Relaxed structures: Ni2CuAl5

In Ni2CuAl5, every Al atom was replaced by Ti or In. Each began in the structure of Ni2CuAl5, and the atoms and the lattice relaxed within its symmetry.

Ni2CuAl5 (Imm2), relaxed in r2SCAN+rVV10 (our DFT code):
{"group": "Imm2", "cell": {"a": 3.638, "b": 3.731, "c": 15.358}, "sites": [["Al", "2a", 0, 0, 0.2525], ["Al", "2a", 0, 0, 0.7538], ["Al", "2a", 0, 0, 0.9969], ["Al", "2b", 0, 0.5, 0.6197], ["Al", "2b", 0, 0.5, 0.8824], ["Cu", "2b", 0, 0.5, 0.1246], ["Ni", "2a", 0, 0, 0.5003], ["Ni", "2b", 0, 0.5, 0.3698]]}

Ni2CuAl5 (Imm2), relaxed in HSE03 (our DFT code):
{"group": "Imm2", "cell": {"a": 3.647, "b": 3.778, "c": 15.493}, "sites": [["Al", "2a", 0, 0, 0.2534], ["Al", "2a", 0, 0, 0.7549], ["Al", "2a", 0, 0, 0.9962], ["Al", "2b", 0, 0.5, 0.62], ["Al", "2b", 0, 0.5, 0.8833], ["Cu", "2b", 0, 0.5, 0.1238], ["Ni", "2a", 0, 0, 0.5001], ["Ni", "2b", 0, 0.5, 0.3683]]}

Ni2CuAl5 (Imm2), relaxed in LDA (SIESTA):
{"group": "Imm2", "cell": {"a": 3.595, "b": 3.702, "c": 15.253}, "sites": [["Al", "2a", 0, 0, 0.6196], ["Al", "2a", 0, 0, 0.8828], ["Al", "2b", 0, 0.5, 0.2526], ["Al", "2b", 0, 0.5, 0.7539], ["Al", "2b", 0, 0.5, 0.9968], ["Cu", "2a", 0, 0, 0.1237], ["Ni", "2a", 0, 0, 0.3704], ["Ni", "2b", 0, 0.5, 0.5001]]}

Ni2CuTi5 (Imm2), unstable to distortion according to a learned potential, relaxed in PBEsol (our DFT code):
{"group": "Imm2", "cell": {"a": 3.713, "b": 3.883, "c": 15.433}, "sites": [["Cu", "2a", 0, 0, 0.1175], ["Ni", "2a", 0, 0, 0.3838], ["Ni", "2b", 0, 0.5, 0.5005], ["Ti", "2a", 0, 0, 0.6166], ["Ti", "2a", 0, 0, 0.8824], ["Ti", "2b", 0, 0.5, 0.249], ["Ti", "2b", 0, 0.5, 0.7529], ["Ti", "2b", 0, 0.5, 0.9973]]}

Ni2CuTi5 (Imm2), unstable to distortion according to a learned potential, relaxed in r2SCAN+rVV10 (our DFT code):
{"group": "Imm2", "cell": {"a": 3.724, "b": 3.911, "c": 15.504}, "sites": [["Cu", "2a", 0, 0, 0.1177], ["Ni", "2a", 0, 0, 0.3835], ["Ni", "2b", 0, 0.5, 0.5001], ["Ti", "2a", 0, 0, 0.6167], ["Ti", "2a", 0, 0, 0.8826], ["Ti", "2b", 0, 0.5, 0.2466], ["Ti", "2b", 0, 0.5, 0.7555], ["Ti", "2b", 0, 0.5, 0.9973]]}

Ni2CuTi5 (Imm2), unstable to distortion according to a learned potential, relaxed in HSE03 (our DFT code):
{"group": "Imm2", "cell": {"a": 3.673, "b": 3.947, "c": 15.83}, "sites": [["Cu", "2b", 0, 0.5, 0.1182], ["Ni", "2a", 0, 0, 0.4983], ["Ni", "2b", 0, 0.5, 0.3828], ["Ti", "2a", 0, 0, 0.24], ["Ti", "2a", 0, 0, 0.7626], ["Ti", "2a", 0, 0, 0.9981], ["Ti", "2b", 0, 0.5, 0.6182], ["Ti", "2b", 0, 0.5, 0.8818]]}

Ni2CuTi5 (Imm2), unstable to distortion according to a learned potential, relaxed in HSE06 (our DFT code):
{"group": "Imm2", "cell": {"a": 3.67, "b": 3.925, "c": 15.901}, "sites": [["Cu", "2a", 0, 0, 0.118], ["Ni", "2a", 0, 0, 0.3827], ["Ni", "2b", 0, 0.5, 0.4981], ["Ti", "2a", 0, 0, 0.6181], ["Ti", "2a", 0, 0, 0.8821], ["Ti", "2b", 0, 0.5, 0.2389], ["Ti", "2b", 0, 0.5, 0.7637], ["Ti", "2b", 0, 0.5, 0.9984]]}

Ni2CuIn5 (Imm2), unstable to distortion according to a learned potential, relaxed in PBEsol (our DFT code):
{"group": "Imm2", "cell": {"a": 3.095, "b": 4.177, "c": 23.883}, "sites": [["Cu", "2a", 0, 0, 0.0711], ["In", "2a", 0, 0, 0.6164], ["In", "2a", 0, 0, 0.8949], ["In", "2b", 0, 0.5, 0.2304], ["In", "2b", 0, 0.5, 0.8039], ["In", "2b", 0, 0.5, 0.9961], ["Ni", "2a", 0, 0, 0.402], ["Ni", "2b", 0, 0.5, 0.4853]]}

Ni2CuIn5 (Imm2), unstable to distortion according to a learned potential, relaxed in r2SCAN+rVV10 (our DFT code):
{"group": "Imm2", "cell": {"a": 3.071, "b": 4.191, "c": 24.031}, "sites": [["Cu", "2a", 0, 0, 0.071], ["In", "2a", 0, 0, 0.6166], ["In", "2a", 0, 0, 0.8956], ["In", "2b", 0, 0.5, 0.2307], ["In", "2b", 0, 0.5, 0.8041], ["In", "2b", 0, 0.5, 0.9956], ["Ni", "2a", 0, 0, 0.4008], ["Ni", "2b", 0, 0.5, 0.4856]]}

Ni2CuIn5 (Imm2), unstable to distortion according to a learned potential, relaxed in HSE03 (our DFT code):
{"group": "Imm2", "cell": {"a": 3.031, "b": 4.274, "c": 24.789}, "sites": [["Cu", "2a", 0, 0, 0.0704], ["In", "2a", 0, 0, 0.6161], ["In", "2a", 0, 0, 0.8975], ["In", "2b", 0, 0.5, 0.2312], ["In", "2b", 0, 0.5, 0.8064], ["In", "2b", 0, 0.5, 0.994], ["Ni", "2a", 0, 0, 0.3989], ["Ni", "2b", 0, 0.5, 0.4856]]}

Ni2CuIn5 (Imm2), unstable to distortion according to a learned potential, relaxed in HSE06 (our DFT code):
{"group": "Imm2", "cell": {"a": 3.025, "b": 4.269, "c": 24.749}, "sites": [["Cu", "2a", 0, 0, 0.0706], ["In", "2a", 0, 0, 0.6162], ["In", "2a", 0, 0, 0.8975], ["In", "2b", 0, 0.5, 0.2312], ["In", "2b", 0, 0.5, 0.8062], ["In", "2b", 0, 0.5, 0.994], ["Ni", "2a", 0, 0, 0.3987], ["Ni", "2b", 0, 0.5, 0.4855]]}

Ni2CuIn5 (Imm2), unstable to distortion according to a learned potential, relaxed in LDA (SIESTA):
{"group": "Imm2", "cell": {"a": 3.055, "b": 4.148, "c": 23.554}, "sites": [["Cu", "2b", 0, 0.5, 0.0718], ["In", "2a", 0, 0, 0.2302], ["In", "2a", 0, 0, 0.803], ["In", "2a", 0, 0, 0.9965], ["In", "2b", 0, 0.5, 0.6168], ["In", "2b", 0, 0.5, 0.8943], ["Ni", "2a", 0, 0, 0.4855], ["Ni", "2b", 0, 0.5, 0.402]]}

Ni2CuTi5 (Imm2), held on the lattice of Ni2CuAl5, relaxed in r2SCAN (our DFT code):
{"group": "Imm2", "cell": {"a": 3.645, "b": 3.739, "c": 15.391}, "sites": [["Cu", "2b", 0, 0.5, 0.1178], ["Ni", "2a", 0, 0, 0.501], ["Ni", "2b", 0, 0.5, 0.3832], ["Ti", "2a", 0, 0, 0.2529], ["Ti", "2a", 0, 0, 0.7484], ["Ti", "2a", 0, 0, 0.9978], ["Ti", "2b", 0, 0.5, 0.6169], ["Ti", "2b", 0, 0.5, 0.8819]]}

Ni2CuTi5 (Imm2), held on the lattice of Ni2CuAl5, relaxed in PBEsol (our DFT code):
{"group": "Imm2", "cell": {"a": 3.639, "b": 3.74, "c": 15.421}, "sites": [["Cu", "2a", 0, 0, 0.1177], ["Ni", "2a", 0, 0, 0.3837], ["Ni", "2b", 0, 0.5, 0.5009], ["Ti", "2a", 0, 0, 0.6171], ["Ti", "2a", 0, 0, 0.8816], ["Ti", "2b", 0, 0.5, 0.2508], ["Ti", "2b", 0, 0.5, 0.7502], ["Ti", "2b", 0, 0.5, 0.998]]}

Ni2CuTi5 (Imm2), held on the lattice of Ni2CuAl5, relaxed in r2SCAN+rVV10 (our DFT code):
{"group": "Imm2", "cell": {"a": 3.638, "b": 3.731, "c": 15.358}, "sites": [["Cu", "2b", 0, 0.5, 0.1178], ["Ni", "2a", 0, 0, 0.501], ["Ni", "2b", 0, 0.5, 0.3832], ["Ti", "2a", 0, 0, 0.2524], ["Ti", "2a", 0, 0, 0.7489], ["Ti", "2a", 0, 0, 0.9978], ["Ti", "2b", 0, 0.5, 0.6169], ["Ti", "2b", 0, 0.5, 0.8819]]}

Ni2CuTi5 (Imm2), held on the lattice of Ni2CuAl5, relaxed in HSE03 (our DFT code):
{"group": "Imm2", "cell": {"a": 3.649, "b": 3.776, "c": 15.494}, "sites": [["Cu", "2a", 0, 0, 0.1181], ["Ni", "2a", 0, 0, 0.3829], ["Ni", "2b", 0, 0.5, 0.5007], ["Ti", "2a", 0, 0, 0.6179], ["Ti", "2a", 0, 0, 0.8813], ["Ti", "2b", 0, 0.5, 0.2558], ["Ti", "2b", 0, 0.5, 0.7457], ["Ti", "2b", 0, 0.5, 0.9976]]}

Ni2CuTi5 (Imm2), held on the lattice of Ni2CuAl5, relaxed in HSE06 (our DFT code):
{"group": "Imm2", "cell": {"a": 3.651, "b": 3.77, "c": 15.474}, "sites": [["Cu", "2b", 0, 0.5, 0.1179], ["Ni", "2a", 0, 0, 0.5007], ["Ni", "2b", 0, 0.5, 0.3826], ["Ti", "2a", 0, 0, 0.2582], ["Ti", "2a", 0, 0, 0.7437], ["Ti", "2a", 0, 0, 0.9975], ["Ti", "2b", 0, 0.5, 0.6178], ["Ti", "2b", 0, 0.5, 0.8815]]}
